Relaxed structures: CrZrTaC3

In CrZrTaC3, every Zr atom was replaced by Ti or Hf. Each began in the structure of CrZrTaC3, and the atoms and the lattice relaxed within its symmetry.

CrTiTaC3 (Imm2), spin-polarized, relaxed in PBEsol (VASP):
{"group": "Imm2", "cell": {"a": 3.048, "b": 4.32, "c": 8.973}, "sites": [["C", "2b", 0, 0.5, 0.3415], ["C", "2b", 0, 0.5, 0.6634], ["C", "2b", 0, 0.5, 0.9968], ["Cr", "2a", 0, 0, 0.9972], ["Ta", "2a", 0, 0, 0.668], ["Ti", "2a", 0, 0, 0.3331]]}

CrTiTaC3 (Imm2), held on the lattice of CrZrTaC3, spin-polarized, relaxed in r2SCAN (VASP):
{"group": "Imm2", "cell": {"a": 3.187, "b": 4.51, "c": 9.41}, "sites": [["C", "2b", 0, 0.5, 0.0002], ["C", "2b", 0, 0.5, 0.3334], ["C", "2b", 0, 0.5, 0.6675], ["Cr", "2a", 0, 0, 0.9981], ["Ta", "2a", 0, 0, 0.6667], ["Ti", "2a", 0, 0, 0.3341]]}

CrTiTaC3 (Imm2), held on the lattice of CrZrTaC3, spin-polarized, relaxed in PBEsol (VASP):
{"group": "Imm2", "cell": {"a": 3.145, "b": 4.474, "c": 9.246}, "sites": [["C", "2b", 0, 0.5, 0.3385], ["C", "2b", 0, 0.5, 0.6642], ["C", "2b", 0, 0.5, 0.9988], ["Cr", "2a", 0, 0, 0.9973], ["Ta", "2a", 0, 0, 0.6675], ["Ti", "2a", 0, 0, 0.3338]]}
